Relaxed structures: HfPd2Au

In HfPd2Au, a fraction x of the Pd atoms was replaced by Pt. Every composition used one cell of 8 atoms with 4 of these sites, and the atoms and the lattice relaxed.

HfPd2Au (Fmmm), relaxed in r2SCAN (our DFT code):
{"group": "Fmmm", "cell": {"a": 5.71, "b": 5.714, "c": 8.078}, "sites": [["Au", "4b", 0, 0, 0.5], ["Hf", "4a", 0, 0, 0], ["Pd", "8f", 0.25, 0.25, 0.25]]}

HfPd2Au (Fmmm), relaxed in PBEsol (our DFT code):
{"group": "Fmmm", "cell": {"a": 5.674, "b": 5.68, "c": 8.016}, "sites": [["Au", "4b", 0, 0, 0.5], ["Hf", "4a", 0, 0, 0], ["Pd", "8f", 0.25, 0.25, 0.25]]}

HfPd2Au (Fmmm), relaxed in vdW-DF2 (VASP):
{"group": "Fmmm", "cell": {"a": 5.911, "b": 5.915, "c": 8.383}, "sites": [["Au", "4b", 0, 0, 0.5], ["Hf", "4a", 0, 0, 0], ["Pd", "8f", 0.25, 0.25, 0.25]]}

HfPd2Au (Fmmm), relaxed in HSE06 (our DFT code):
{"group": "Fmmm", "cell": {"a": 5.72, "b": 5.726, "c": 8.06}, "sites": [["Au", "4b", 0, 0, 0.5], ["Hf", "4a", 0, 0, 0], ["Pd", "8f", 0.25, 0.25, 0.25]]}

Hf2Pd3PtAu2 (C222), relaxed in PBEsol (our DFT code):
{"group": "C222", "cell": {"a": 5.692, "b": 8.008, "c": 5.688}, "sites": [["Au", "4k", 0.25, 0.25, 0.2546], ["Hf", "4k", 0.25, 0.25, 0.7538], ["Pd", "2b", 0, 0.5, 0], ["Pd", "2c", 0, 0.5, 0.5], ["Pd", "2d", 0, 0, 0.5], ["Pt", "2a", 0, 0, 0]]}

Hf2Pd3PtAu2 (C222), relaxed in vdW-DF2 (VASP):
{"group": "C222", "cell": {"a": 5.936, "b": 8.352, "c": 5.933}, "sites": [["Au", "4k", 0.25, 0.25, 0.2583], ["Hf", "4k", 0.25, 0.25, 0.7575], ["Pd", "2b", 0, 0.5, 0], ["Pd", "2c", 0, 0.5, 0.5], ["Pd", "2d", 0, 0, 0.5], ["Pt", "2a", 0, 0, 0]]}

HfPdPtAu (F222), relaxed in r2SCAN (our DFT code):
{"group": "F222", "cell": {"a": 5.741, "b": 5.744, "c": 8.039}, "sites": [["Au", "4b", 0, 0, 0.5], ["Hf", "4a", 0, 0, 0], ["Pd", "4d", 0.25, 0.25, 0.75], ["Pt", "4c", 0.25, 0.25, 0.25]]}

HfPdPtAu (F222), relaxed in PBEsol (our DFT code):
{"group": "F222", "cell": {"a": 5.701, "b": 5.704, "c": 7.998}, "sites": [["Au", "4b", 0, 0, 0.5], ["Hf", "4a", 0, 0, 0], ["Pd", "4d", 0.25, 0.25, 0.75], ["Pt", "4c", 0.25, 0.25, 0.25]]}

HfPdPtAu (F222), relaxed in vdW-DF2 (VASP):
{"group": "F222", "cell": {"a": 5.951, "b": 5.958, "c": 8.318}, "sites": [["Au", "4b", 0, 0, 0.5], ["Hf", "4a", 0, 0, 0], ["Pd", "4d", 0.25, 0.25, 0.75], ["Pt", "4c", 0.25, 0.25, 0.25]]}

HfPdPtAu (F222), relaxed in HSE06 (our DFT code):
{"group": "F222", "cell": {"a": 5.736, "b": 5.745, "c": 8.04}, "sites": [["Au", "4b", 0, 0, 0.5], ["Hf", "4a", 0, 0, 0], ["Pd", "4d", 0.25, 0.25, 0.75], ["Pt", "4c", 0.25, 0.25, 0.25]]}

Hf2PdPt3Au2 (C222), relaxed in PBEsol (our DFT code):
{"group": "C222", "cell": {"a": 5.707, "b": 8.013, "c": 5.706}, "sites": [["Au", "4k", 0.25, 0.25, 0.2456], ["Hf", "4k", 0.25, 0.25, 0.7467], ["Pd", "2b", 0, 0.5, 0], ["Pt", "2a", 0, 0, 0], ["Pt", "2c", 0, 0.5, 0.5], ["Pt", "2d", 0, 0, 0.5]]}

Hf2PdPt3Au2 (C222), relaxed in vdW-DF2 (VASP):
{"group": "C222", "cell": {"a": 5.965, "b": 8.322, "c": 5.96}, "sites": [["Au", "4k", 0.25, 0.25, 0.2424], ["Hf", "4k", 0.25, 0.25, 0.7437], ["Pd", "2b", 0, 0.5, 0], ["Pt", "2a", 0, 0, 0], ["Pt", "2c", 0, 0.5, 0.5], ["Pt", "2d", 0, 0, 0.5]]}

HfPt2Au (started in I4/mmm), relaxed in PBEsol (our DFT code):
{"group": "Fmmm", "cell": {"a": 5.706, "b": 5.707, "c": 8.035}, "sites": [["Au", "4b", 0, 0, 0.5], ["Hf", "4a", 0, 0, 0], ["Pt", "8f", 0.25, 0.25, 0.25]]}

HfPt2Au (started in I4/mmm), relaxed in vdW-DF2 (VASP):
{"group": "Fmmm", "cell": {"a": 5.967, "b": 5.973, "c": 8.32}, "sites": [["Au", "4b", 0, 0, 0.5], ["Hf", "4a", 0, 0, 0], ["Pt", "8f", 0.25, 0.25, 0.25]]}
